Trigonal Mn2PCl from first principles

This crystal was built from Mn2PBr (R-3m; itself made from MnS by substitution) by replacing Br by Cl.

Structure relaxed by PBEsol in the program Quantum ESPRESSO. Also run on that structure: r2SCAN (VASP). Relaxed separately: the machine-learned potential SevenNet-0.

Computing times, on virtual CPUs of a shared server
Method | k-points | One run
PBEsol (Quantum ESPRESSO) | 12×12×12 | 2 min on 8 CPUs
r2SCAN (VASP) | 12×12×12 | not given
SevenNet-0 | n/a | under 1 s on 1 CPU
One run is the wall time to compute the 4-atom cell from scratch, at fixed geometry with those k-points, plus any analysis of its bands, orbitals and charges, which differs between methods.

A machine-learned potential finds that this structure, once disturbed, distorts and gains at least 89 meV per atom. The density of states is a broadened average over interpolated bands, and can be 20% or more from the value at the Fermi level itself. The formation energy's elemental references include antiferromagnetic fcc Mn and orthorhombic P. The Fermi velocity is from interpolated bands, which at times puts it 10 to 20% too low. Bulk Mn2PCl was computed with parallel spins. At its relaxed geometry under PBEsol, the lower of two antiparallel starts ends about 50 meV per magnetic atom lower, so the moment, gap and stability given are not the ground state's.

The crystal is trigonal (R-3m). Its primitive cell in POSCAR format:
Mn2PCl
1.0
-1.7891 3.0987 0
1.7891 3.0987 0
-1.7891 -1.0329 -5.6179
P Mn Cl
1 2 1
Direct
0.5 0 0.5
0.2203 0.5594 0.3391
0.7797 0.4406 0.6609
0 0 0

Property | PBEsol | SevenNet-0 | r2SCAN
Formation energy (eV/atom) | −0.280 | −0.362 | n/a
Spin moment per atom (μB) | 1.43 | n/a | 1.63
Volume per atom (Å³) | 15.57 | 18.06 | n/a
Bulk modulus (GPa) | n/a | 63 | n/a
Density of states at E_F (states/eV per atom) | 0.61 | n/a | 0.57
Mean Fermi velocity (10⁵ m/s) | 2.7 | n/a | 3.2

It has no band gap in PBEsol, and the states at the Fermi level are mainly Mn d. Local-orbital PBEsol in the program CP2K has no result, as its relaxation didn't settle in 14 steps.

At 0 K, SevenNet-0 finds a vibration that is very soft or unstable.